Orthorhombic In2B2PAsSb2 from first principles

This crystal was derived from Al4PAsSb2 (Amm2; itself made from AlP by substitution) by replacing 50% of the Al by In in an ordered pattern, then replacing Al by B.

We optimised the atoms and lattice with plane-wave r2SCAN in VASP, keeping the symmetry. For comparison we relaxed it with PBEsol (VASP) and the machine-learned potential MACE-MPA-0.

Computing times, on virtual CPUs of a shared Intel Xeon server
Method | k-points | One run
r2SCAN (VASP) | 9×6×6 | not given
r2SCAN (GPAW) | 9×6×6 | 3.7 min on 8 CPUs
PBEsol (VASP) | 9×6×6 | not given
MS1 (VASP) | 9×6×6 | not given
HSE06 (VASP) | 5×3×3 | not given
MACE-MPA-0 | n/a | under 1 s on 1 CPU
One run is the wall time to compute the 8-atom cell from scratch, at fixed geometry with those k-points, plus any analysis of its bands, orbitals and charges, which differs between methods.

The cell's proportions changed by 45% as it relaxed. A machine-learned potential finds that this structure, once disturbed, distorts and gains at least 58 meV per atom. The formation energy's elemental references include orthorhombic P. The density of states is a broadened average over interpolated bands, and can be 20% or more from the value at the Fermi level itself.

The crystal is orthorhombic (Amm2). Its primitive cell in fractional coordinates:
a, b, c = 4, 7.575, 7.575 Å; α, β, γ = 51.5°, 90°, 90°
In 0 0.0167 0.0167
In 0 0.5399 0.5399
B 0.5 0.49 0.981
B 0.5 0.981 0.49
P 0.5 0.6617 0.6617
As 0.5 0.1478 0.1478
Sb 0 0.5641 0.0988
Sb 0 0.0988 0.5641

Formation energy (eV/atom): r2SCAN gives 0.192, PBEsol gives 0.240, MACE-MPA-0 gives 0.138
Volume per atom (Å³): r2SCAN gives 22.45, PBEsol gives 22.03, MACE-MPA-0 gives 22.11
Bulk modulus (GPa): MACE-MPA-0 gives 45
Density of states at E_F (states/eV per atom): r2SCAN gives 0.42, PBEsol gives 0.44

It has no band gap in r2SCAN. Local-orbital vdW-DF in the program SIESTA has no result, as it relaxes the crystal to another structure.

At 0 K, MACE-MPA-0 finds no imaginary vibration in a supercell of 16 atoms. In r2SCAN it is unstable against its elements.